Relaxed structures: NiAu2In3

In NiAu2In3, every Ni atom was replaced by Co, Cu or Pd. Each began in the structure of NiAu2In3, and the atoms and the lattice relaxed within its symmetry.

PdAu2In3 (P3m1), held on the lattice of NiAu2In3, relaxed in PBEsol (GPAW):
{"group": "P3m1", "cell": {"a": 3.52, "c": 11.306}, "sites": [["Au", "1c", "2/3", "1/3", 0.0931], ["Au", "1c", "2/3", "1/3", 0.4208], ["In", "1b", "1/3", "2/3", 0.2603], ["In", "1b", "1/3", "2/3", 0.9253], ["In", "1c", "2/3", "1/3", 0.7241], ["Pd", "1b", "1/3", "2/3", 0.5764]]}
